Relaxed structures: CuF2

Films of CuF2 with (010) faces were cut to different thicknesses. Each has the bulk's composition, and bare surfaces. The in-plane lattice was held at the bulk's, and all atoms relaxed.

CuF2 (P21/c), relaxed in PBEsol (VASP):
{"group": "P2_1/c", "cell": {"a": 3.158, "b": 4.625, "c": 5.409, "beta": 121.56}, "sites": [["Cu", "2b", 0.5, 0, 0], ["F", "4e", 0.2376, 0.7061, 0.7057]]}

The (010) surface of CuF2 (P21/c), 4.6 Å film, relaxed in PBEsol (VASP):
6
Lattice="3.1593 -0.0667 0 -0.2331 4.6134 0 0 0 17.2157" pbc="T T F"
F 1.469 3.063 6.529
Cu -0.115 2.371 7.375
F 1.455 1.419 8.171
F 2.918 3.692 9.044
Cu 1.582 0.031 9.841
F 0.006 0.79 10.687

The (010) surface of CuF2 (P21/c), 4.6 Å film, relaxed in PBE (SIESTA) (doubtful):
6
Lattice="3.2091 0.0395 0 -0.0799 4.7011 0 0 0 17.2157" pbc="T T F"
F 1.553 3.234 6.534
Cu -0.041 2.424 7.37
F 1.577 1.434 8.136
F 3.142 3.804 9.08
Cu 1.604 0.093 9.846
F -0.011 0.863 10.682

The (010) surface of CuF2 (P21/c), 7.0 Å film, relaxed in PBEsol (VASP):
9
Lattice="3.1593 -0.0667 0 -0.2331 4.6134 0 0 0 19.5377" pbc="T T F"
F 1.605 2.627 6.422
Cu 0.017 2.157 7.382
F 1.618 1.25 8.367
F 0.074 3.636 8.812
Cu 1.58 -0.033 9.769
F 2.852 0.91 10.726
F 1.308 3.297 11.171
Cu 2.909 2.389 12.156
F 1.322 1.92 13.116

The (010) surface of CuF2 (P21/c), 7.0 Å film, relaxed in PBE (SIESTA) (doubtful):
9
Lattice="3.2091 0.0395 0 -0.0799 4.7011 0 0 0 19.5377" pbc="T T F"
F 1.557 2.971 6.43
Cu -0.037 2.301 7.355
F 1.585 1.348 8.251
F -0.058 3.755 8.896
Cu 1.605 0.02 9.769
F 3.188 0.985 10.642
F 1.544 3.393 11.287
Cu 3.167 2.44 12.183
F 1.572 1.769 13.107

The (010) surface of CuF2 (P21/c), 9.3 Å film, relaxed in PBEsol (VASP):
12
Lattice="3.1593 -0.0667 0 -0.2331 4.6134 0 0 0 21.8597" pbc="T T F"
F 1.517 2.802 6.453
Cu -0.065 2.3 7.398
F 1.527 1.392 8.366
F -0.121 3.802 8.841
Cu 1.542 0.053 9.757
F 2.915 1.018 10.711
F 1.218 3.358 11.148
Cu 3.005 2.327 12.103
F 1.576 1.462 13.019
F -0.169 3.732 13.494
Cu 1.398 4.573 14.462
F 0.054 0.528 15.407

The (010) surface of CuF2 (P21/c), 9.3 Å film, relaxed in PBE (SIESTA) (doubtful):
12
Lattice="3.2091 0.0395 0 -0.0799 4.7011 0 0 0 21.8597" pbc="T T F"
F 1.557 3.01 6.401
Cu -0.039 2.37 7.342
F 1.581 1.442 8.274
F -0.064 3.859 8.849
Cu 1.602 0.082 9.744
F 3.186 1.089 10.669
F 1.542 3.419 11.191
Cu 3.167 2.453 12.116
F 1.58 1.528 13.011
F -0.064 3.773 13.586
Cu 1.606 0.039 14.518
F -0.007 0.639 15.459

The (010) surface of CuF2 (P21/c), 11.6 Å film, relaxed in PBEsol (VASP):
15
Lattice="3.1593 -0.0667 0 -0.2331 4.6134 0 0 0 24.1818" pbc="T T F"
F 1.663 2.625 6.436
Cu 0.086 2.138 7.388
F 1.711 1.226 8.365
F 0.115 3.622 8.831
Cu 1.469 4.523 9.761
F 3.016 0.887 10.724
F 1.433 3.213 11.148
Cu -0.117 2.307 12.091
F 1.494 1.334 13.033
F -0.09 3.659 13.458
Cu 1.457 0.024 14.421
F 2.811 0.925 15.351
F 1.215 3.321 15.817
Cu 2.841 2.409 16.793
F 1.263 1.921 17.745

The (010) surface of CuF2 (P21/c), 11.6 Å film, relaxed in PBE (SIESTA) (doubtful):
15
Lattice="3.2091 0.0395 0 -0.0799 4.7011 0 0 0 24.1818" pbc="T T F"
F 1.559 2.941 6.379
Cu -0.036 2.305 7.323
F 1.586 1.384 8.259
F -0.06 3.799 8.828
Cu 1.527 4.714 9.727
F 3.19 1.015 10.661
F 1.545 3.334 11.168
Cu -0.04 2.351 12.091
F 1.584 1.407 13.014
F -0.061 3.726 13.52
Cu 1.602 0.026 14.455
F 3.19 0.942 15.354
F 1.543 3.357 15.922
Cu 3.165 2.436 16.858
F 1.57 1.8 17.802
